Relaxed structures: SrCa4Ag2

One point defect at a time was put into SrCa4Ag2: Ca vacancy (3-fold site); Sr vacancy; Ag vacancy (next to 6 Ca and 3 Sr). The perfect cell has 28 atoms. Its lattice was held, and the atoms relaxed.

SrCa4Ag2 (P21/m), relaxed in PBEsol:
{"group": "P2_1/m", "cell": {"a": 8.362, "b": 6.738, "c": 8.798, "beta": 112.09}, "sites": [["Ag", "2e", 0.0186, 0.75, 0.7325], ["Ag", "2e", 0.4147, 0.75, 0.3748], ["Ca", "2e", 0.3447, 0.25, 0.2638], ["Ca", "2e", 0.3903, 0.75, 0.0179], ["Ca", "4f", 0.2395, 0.0008, 0.5813], ["Sr", "2e", 0.0011, 0.75, 0.1529]]}

A neutral Ca vacancy (3-fold site) in SrCa4Ag2 (P21/m), 28-atom cell, relaxed in r2SCAN (doubtful: the result may have an error that comes from the set-up or the analysis):
27
Lattice="5.0693 0 8.2903 -8.4179 6.9007 0.0311 -8.4179 -6.9007 0.0311" pbc="T T T"
Ca -13.671 -1.725 0.165
Sr -8.387 -1.725 1.136
Sr -9.026 5.176 1.38
Ag -1.064 1.619 2.199
Ag -9.482 1.831 2.23
Ca -6.425 -5.446 2.277
Ca -6.425 1.996 2.277
Ag -6.219 5.176 3.122
Ag -6.117 -1.725 3.346
Ca -3.264 3.479 3.338
Ca -11.682 -0.029 3.369
Ca -3.538 -3.49 3.613
Ca -3.538 0.04 3.613
Ca -8.253 -3.477 4.818
Ca -8.253 0.027 4.818
Ca -0.051 -0.005 4.89
Ca -8.469 3.456 4.921
Ag -5.62 -5.393 5.243
Ag -5.62 1.943 5.243
Ag -10.638 -1.725 5.979
Ag -2.408 -1.725 6.027
Ca -5.302 5.176 6.006
Ca -5.399 -1.725 6.317
Sr -2.895 -5.351 7.05
Sr -2.895 1.901 7.05
Ca 1.762 1.629 8.154
Ca -6.656 1.821 8.185

A neutral Ca vacancy (3-fold site) in SrCa4Ag2 (P21/m), 28-atom cell, relaxed in PBEsol (doubtful: the result may have an error that comes from the set-up or the analysis):
27
Lattice="5.0599 0 8.1487 -8.3622 6.7375 0.006 -8.3622 -6.7375 0.006" pbc="T T T"
Ca -13.547 -1.684 0.141
Sr -8.51 -1.684 1.133
Sr -8.863 5.053 1.306
Ag -1.035 1.636 2.147
Ca -6.357 -5.199 2.188
Ag -9.397 1.732 2.153
Ca -6.357 1.83 2.188
Ag -6.149 5.053 3.079
Ag -6.079 -1.684 3.168
Ca -11.663 -0.02 3.34
Ca -3.301 3.389 3.334
Ca -3.437 -3.386 3.486
Ca -3.437 0.017 3.486
Ca -8.233 -3.382 4.711
Ca -8.233 0.013 4.711
Ca 0.007 0.003 4.774
Ca -8.355 3.366 4.78
Ag -5.56 -5.185 5.12
Ag -5.56 1.816 5.12
Ag -10.596 -1.684 5.922
Ag -2.357 -1.684 5.922
Ca -5.288 5.053 5.962
Ca -5.354 -1.684 6.095
Sr -2.86 -5.165 6.902
Sr -2.86 1.796 6.902
Ca 1.8 1.608 8.014
Ca -6.562 1.761 8.02

A neutral Sr vacancy in SrCa4Ag2 (P21/m), 28-atom cell, relaxed in r2SCAN (doubtful: the result may have an error that comes from the set-up or the analysis):
27
Lattice="5.0693 0 8.2903 -8.4179 6.9007 0.0311 -8.4179 -6.9007 0.0311" pbc="T T T"
Ca -13.753 -1.725 0.096
Ca -5.72 -1.725 0.293
Sr -9.116 5.176 1.368
Ca -6.41 -5.459 2.226
Ag -1.093 1.442 2.24
Ca -6.41 2.009 2.226
Ag -9.511 2.008 2.271
Ag -6.153 5.176 3.059
Ca -11.604 -0.017 3.309
Ca -3.186 3.467 3.278
Ag -6.077 -1.725 3.367
Ca -3.606 -3.469 3.629
Ca -3.606 0.019 3.629
Ca -8.104 -3.468 4.829
Ca -8.104 0.018 4.829
Ca 0.004 -0.009 4.867
Ca -8.414 3.459 4.898
Ag -5.55 -5.455 5.206
Ag -5.55 2.005 5.206
Ag -10.567 -1.725 5.852
Ag -2.282 -1.725 5.916
Ca -5.255 5.176 5.971
Ca -5.176 -1.725 6.728
Sr -2.818 -5.325 7.028
Sr -2.818 1.875 7.028
Ca 1.742 1.505 8.124
Ca -6.676 1.945 8.156

A neutral Sr vacancy in SrCa4Ag2 (P21/m), 28-atom cell, relaxed in PBEsol (doubtful: the result may have an error that comes from the set-up or the analysis):
27
Lattice="5.0599 0 8.1487 -8.3622 6.7375 0.006 -8.3622 -6.7375 0.006" pbc="T T T"
Ca -13.638 -1.684 0.061
Ca -5.668 -1.684 0.264
Sr -8.952 5.053 1.303
Ca -6.342 -5.271 2.162
Ag -1.052 1.458 2.178
Ag -9.414 1.911 2.184
Ca -6.342 1.902 2.162
Ag -6.087 5.053 3.01
Ag -6.018 -1.684 3.302
Ca -11.577 -0.015 3.266
Ca -3.215 3.384 3.26
Ca -3.502 -3.379 3.495
Ca -3.502 0.01 3.495
Ca -8.124 -3.38 4.688
Ca -8.124 0.011 4.688
Ca 0.049 -0.003 4.77
Ca -8.314 3.371 4.776
Ag -5.501 -5.23 5.101
Ag -5.501 1.861 5.101
Ag -10.543 -1.684 5.802
Ag -2.244 -1.684 5.797
Ca -5.247 5.053 5.909
Ca -5.168 -1.684 6.456
Sr -2.797 -5.148 6.897
Sr -2.797 1.779 6.897
Ca 1.77 1.497 7.984
Ca -6.592 1.872 7.99

A neutral Ag vacancy (next to 6 Ca and 3 Sr) in SrCa4Ag2 (P21/m), 28-atom cell, relaxed in r2SCAN:
27
Lattice="5.0693 0 8.2903 -8.4179 6.9007 0.0311 -8.4179 -6.9007 0.0311" pbc="T T T"
Ca -13.659 -1.725 0.183
Ca -5.141 -1.725 0.196
Sr -8.903 -1.725 1.29
Sr -9.031 5.176 1.425
Ca -6.429 -5.204 2.218
Ag -1.072 1.699 2.245
Ca -6.429 1.754 2.218
Ag -9.49 1.752 2.277
Ag -6.162 5.176 3.13
Ag -6.191 -1.725 3.154
Ca -11.841 0.017 3.382
Ca -3.423 3.433 3.351
Ca -3.459 -3.454 3.543
Ca -3.459 0.004 3.543
Ca -8.328 -3.478 4.836
Ca -8.328 0.028 4.836
Ca 0.096 -0.008 4.867
Ca -8.322 3.458 4.898
Ag -5.551 -5.283 5.21
Ag -5.551 1.832 5.21
Ag -2.293 -1.725 6.109
Ca -5.217 5.176 6.092
Ca -5.395 -1.725 6.164
Sr -2.837 -5.074 7.076
Sr -2.837 1.623 7.076
Ca 1.825 1.704 8.124
Ca -6.593 1.746 8.155

A neutral Ag vacancy (next to 6 Ca and 3 Sr) in SrCa4Ag2 (P21/m), 28-atom cell, relaxed in PBEsol:
27
Lattice="5.0599 0 8.1487 -8.3622 6.7375 0.006 -8.3622 -6.7375 0.006" pbc="T T T"
Ca -13.565 -1.684 0.146
Ca -5.119 -1.684 0.169
Sr -8.829 -1.684 1.252
Sr -8.941 5.053 1.375
Ca -6.363 -5.075 2.149
Ca -6.363 1.706 2.149
Ag -9.405 1.704 2.188
Ag -1.043 1.665 2.182
Ag -6.136 -1.684 3.077
Ag -6.113 5.053 3.064
Ca -11.75 0.013 3.295
Ca -3.388 3.356 3.289
Ca -3.412 -3.37 3.454
Ca -3.412 0.001 3.454
Ca -8.264 -3.395 4.724
Ca -8.264 0.027 4.724
Ca 0.097 -0.003 4.772
Ca -8.265 3.372 4.778
Ag -5.505 -5.151 5.092
Ag -5.505 1.783 5.092
Ca -5.348 -1.684 6.037
Ag -2.272 -1.684 5.999
Ca -5.203 5.053 5.981
Sr -2.819 -4.95 6.928
Sr -2.819 1.581 6.928
Ca -6.518 1.702 7.989
Ca 1.844 1.667 7.983
